Relaxed structures: Mo3Co3Pt2

In Mo3Co3Pt2, every Mo atom was replaced by Fe, Nb or W. Each began in the structure of Mo3Co3Pt2, and the atoms and the lattice relaxed within its symmetry.

Fe3Co3Pt2 (Pmm2), spin-polarized, relaxed in r2SCAN:
{"group": "Pmm2", "cell": {"a": 4.643, "b": 4.704, "c": 4.678}, "sites": [["Co", "1b", 0, 0.5, 0.7574], ["Co", "2e", 0.2517, 0, 0.5096], ["Fe", "1b", 0, 0.5, 0.2536], ["Fe", "2h", 0.5, 0.2504, 0.9876], ["Pt", "1a", 0, 0, 0.0055], ["Pt", "1d", 0.5, 0.5, 0.4893]]}

Nb3Co3Pt2 (Pmm2), spin-polarized, relaxed in r2SCAN (doubtful):
{"group": "Pmm2", "cell": {"a": 4.871, "b": 4.992, "c": 4.904}, "sites": [["Co", "1b", 0, 0.5, 0.7718], ["Co", "2e", 0.2518, 0, 0.5066], ["Nb", "1b", 0, 0.5, 0.2723], ["Nb", "2h", 0.5, 0.2508, 0.9752], ["Pt", "1a", 0, 0, 0.0038], ["Pt", "1d", 0.5, 0.5, 0.4884]]}

W3Co3Pt2 (Pmm2), spin-polarized, unstable to distortion according to a learned potential, relaxed in r2SCAN:
{"group": "Pmm2", "cell": {"a": 4.75, "b": 4.936, "c": 4.834}, "sites": [["Co", "1b", 0, 0.5, 0.7488], ["Co", "2e", 0.2497, 0, 0.5099], ["Pt", "1a", 0, 0, 0.0084], ["Pt", "1d", 0.5, 0.5, 0.5038], ["W", "1b", 0, 0.5, 0.2486], ["W", "2h", 0.5, 0.2516, 0.9854]]}

Nb3Co3Pt2 (Pmm2), held on the lattice of Mo3Co3Pt2, spin-polarized, relaxed in PBEsol:
{"group": "Pmm2", "cell": {"a": 4.736, "b": 4.831, "c": 4.774}, "sites": [["Co", "1b", 0, 0.5, 0.774], ["Co", "2e", 0.2468, 0, 0.5034], ["Nb", "1b", 0, 0.5, 0.2803], ["Nb", "2h", 0.5, 0.2487, 0.9748], ["Pt", "1a", 0, 0, 0.9997], ["Pt", "1d", 0.5, 0.5, 0.4895]]}

Nb3Co3Pt2 (Pmm2), held on the lattice of Mo3Co3Pt2, spin-polarized, relaxed in r2SCAN (doubtful):
{"group": "Pmm2", "cell": {"a": 4.768, "b": 4.866, "c": 4.839}, "sites": [["Co", "1b", 0, 0.5, 0.7683], ["Co", "2e", 0.2504, 0, 0.5046], ["Nb", "1b", 0, 0.5, 0.2736], ["Nb", "2h", 0.5, 0.2505, 0.9786], ["Pt", "1a", 0, 0, 0.9999], ["Pt", "1d", 0.5, 0.5, 0.4919]]}
